Relaxed structures: GeTe

In GeTe, one Ge atom in 16 was replaced by Ga or Sb. All runs used one cell of 32 atoms, in which the atoms and the lattice relaxed.

GeTe (R3m), relaxed in vdW-DF-cx (SIESTA):
{"group": "R3m", "cell": {"a": 4.231, "c": 10.765}, "sites": [["Ge", "3a", 0, 0, 0.0031], ["Te", "3a", 0, 0, 0.4759]]}

Ga substituting for Ge in GeTe (R3m), 1 in 16, relaxed in r2SCAN (VASP):
{"group": "R3m", "cell": {"a": 16.704, "c": 11.059}, "sites": [["Ga", "3a", 0, 0, 0.9941], ["Ge", "9b", 0.0008, 0.5004, 0.9935], ["Ge", "9b", 0.0832, 0.1665, 0.6614], ["Ge", "9b", 0.1658, 0.0829, 0.3244], ["Ge", "18c", 0.0831, 0.4161, 0.6581], ["Te", "3a", 0, 0, 0.5301], ["Te", "9b", 0.0823, 0.1645, 0.1927], ["Te", "9b", 0.1669, 0.3339, 0.8617], ["Te", "9b", 0.1679, 0.0839, 0.8614], ["Te", "18c", 0.0838, 0.4161, 0.1963]]}

Ga substituting for Ge in GeTe (R3m), 1 in 16, relaxed in PBEsol (GPAW):
{"group": "R3m", "cell": {"a": 16.632, "c": 10.404}, "sites": [["Ga", "3a", 0, 0, 0.0081], ["Ge", "9b", 0.0833, 0.1666, 0.6655], ["Ge", "9b", 0.1659, 0.0829, 0.3305], ["Ge", "9b", 0.167, 0.3341, 0.3372], ["Ge", "18c", 0.0841, 0.4163, 0.6635], ["Te", "3a", 0, 0, 0.5211], ["Te", "9b", 0, 0.5, 0.5215], ["Te", "9b", 0.0834, 0.1668, 0.1881], ["Te", "9b", 0.1679, 0.0839, 0.8539], ["Te", "18c", 0.0841, 0.4167, 0.1892]]}

Ga substituting for Ge in GeTe (R3m), 1 in 16, relaxed in vdW-DF-cx (SIESTA):
{"group": "R3m", "cell": {"a": 16.92, "c": 10.702}, "sites": [["Ga", "3a", 0, 0, 0.0067], ["Ge", "9b", 0.0834, 0.1667, 0.6647], ["Ge", "9b", 0.1659, 0.0829, 0.3295], ["Ge", "9b", 0.1671, 0.3343, 0.3346], ["Ge", "18c", 0.084, 0.4163, 0.6625], ["Te", "3a", 0, 0, 0.5234], ["Te", "9b", 0.0835, 0.1669, 0.1892], ["Te", "9b", 0.1667, 0.3335, 0.8565], ["Te", "9b", 0.1681, 0.0841, 0.8551], ["Te", "18c", 0.084, 0.4167, 0.1903]]}

Sb substituting for Ge in GeTe (R3m), 1 in 16, relaxed in r2SCAN (VASP):
{"group": "R3m", "cell": {"a": 16.795, "c": 11.055}, "sites": [["Ge", "9b", 0.0829, 0.1657, 0.6578], ["Ge", "9b", 0.1666, 0.0833, 0.3242], ["Ge", "9b", 0.1684, 0.3369, 0.3338], ["Ge", "18c", 0.0002, 0.2514, 0.9902], ["Sb", "3a", 0, 0, 0.0077], ["Te", "3a", 0, 0, 0.526], ["Te", "9b", 0.0839, 0.1677, 0.1956], ["Te", "9b", 0.1667, 0.3335, 0.8602], ["Te", "9b", 0.1734, 0.0867, 0.856], ["Te", "18c", 0.0849, 0.4169, 0.1965]]}

Sb substituting for Ge in GeTe (R3m), 1 in 16, relaxed in PBEsol (GPAW):
{"group": "R3m", "cell": {"a": 16.688, "c": 10.496}, "sites": [["Ge", "9b", 0.0827, 0.1653, 0.6627], ["Ge", "9b", 0.1674, 0.3348, 0.3393], ["Ge", "9b", 0.1682, 0.0841, 0.3305], ["Ge", "18c", 0.0016, 0.2521, 0.9966], ["Sb", "3a", 0, 0, 0.0078], ["Te", "3a", 0, 0, 0.5208], ["Te", "9b", 0.0845, 0.1689, 0.1914], ["Te", "9b", 0.1667, 0.3334, 0.8546], ["Te", "9b", 0.1722, 0.0861, 0.8512], ["Te", "18c", 0.084, 0.4165, 0.1898]]}

Sb substituting for Ge in GeTe (R3m), 1 in 16, relaxed in vdW-DF-cx (SIESTA):
{"group": "R3m", "cell": {"a": 16.988, "c": 10.735}, "sites": [["Ge", "9b", 0.0828, 0.1656, 0.6624], ["Ge", "9b", 0.1675, 0.0837, 0.3288], ["Ge", "9b", 0.1678, 0.3356, 0.3386], ["Ge", "18c", 0.0009, 0.2515, 0.9957], ["Sb", "3a", 0, 0, 0.0094], ["Te", "3a", 0, 0, 0.5219], ["Te", "9b", 0, 0.5, 0.522], ["Te", "9b", 0.0844, 0.1688, 0.191], ["Te", "9b", 0.172, 0.086, 0.8521], ["Te", "18c", 0.0844, 0.4165, 0.1909]]}
